Pb2H3I (P-3m1)

Pb2H3I was derived from Eu2H3Br (P-3m1) by replacing Eu by Pb, then replacing Br by I.

r2SCAN: meta-GGA DFT (VASP), gave the structure
PBEsol: plane-wave DFT (VASP), relaxed for itself
RPA@r2SCAN: random-phase approximation (VASP), at the r2SCAN geometry

Computing times, on virtual CPUs of a shared Intel Xeon server
Method | k-points | One run
r2SCAN (VASP) | 11×11×5 | 3.2 min on 1 CPU
PBEsol (VASP) | 11×11×5 | 77 s on 1 CPU
v2-sregTM (VASP) | 11×11×5 | 2.7 min on 1 CPU
revTPSS (VASP) | 11×11×5 | 2.3 min on 2 CPUs
HSE06 (VASP) | 12×12×6 | 27 min on 16 CPUs
RPA@r2SCAN (VASP) | n/a | 40 min on 16 CPUs
One run is the wall time to compute the 6-atom cell from scratch, at fixed geometry with those k-points, plus any analysis of its bands, orbitals and charges, which differs between methods. HSE06 (VASP) takes its exact exchange from every second k-point along each axis. The RPA's time for a cell covers about twenty starts of its program, on the primitive cell and several k-meshes, which count as one run.

A machine-learned potential finds that this structure, once disturbed, distorts and gains at least 160 meV per atom. The formation energy's elemental references include the I2 molecule. The RPA's numerical error is about 5 meV per atom in a crystal with a clear gap and 15 in one without, or at times three times that, so it doesn't resolve smaller differences. Optical values are for the mean permittivity over polarisations, from direct transitions, broadened by 0.1 eV or more, and lack excitons, local fields and phonons. They have a k-mesh of their own (18×18×8), which can leave them a few per cent off. Free electrons have Gaussian fillings of 0.2 eV here, and an assumed damping of 0.1 eV. In tests on known metals, the reflectance of orange or red light was typically 5 points off, but up to 30 in coloured ones such as copper and gold. In tests on known crystals, the index and extinction at 193 nm were typically 0.1 off, and at times 0.6. The density of states is a broadened average over interpolated bands, and can be 20% or more from the value at the Fermi level itself.

The crystal is trigonal, P-3m1 (No. 164), with a = 4.221 Å, c = 7.597 Å. Its sites are H 1a (0, 0, 0), 2d (2/3, 1/3, 0.118); I 1b (0, 0, 1/2); Pb 2d (1/3, 2/3, 0.171).

Property | r2SCAN | PBEsol | RPA@r2SCAN
Formation energy (eV/atom) | 0.132 | 0.121 | 0.170
Volume per atom (Å³) | 19.54 | 18.43 | n/a
Reflectance at 589 nm (%) | 37.7 | 41.0 | n/a
Refractive index at 589 nm | 4.08 | 4.28 | n/a
Extinction coefficient at 193 nm | 1.85 | 1.89 | n/a
Density of states at E_F (states/eV per atom) | 0.02 | 0.07 | n/a

It has no band gap in r2SCAN. It has none in HSE06 either. Local-orbital LDA in the program SIESTA disagrees on the formation energy, giving −0.048 eV/atom.

At 0 K, PBEsol finds it unstable, with imaginary vibration at the zone centre (down to 527i cm⁻¹). In r2SCAN it is unstable against its elements.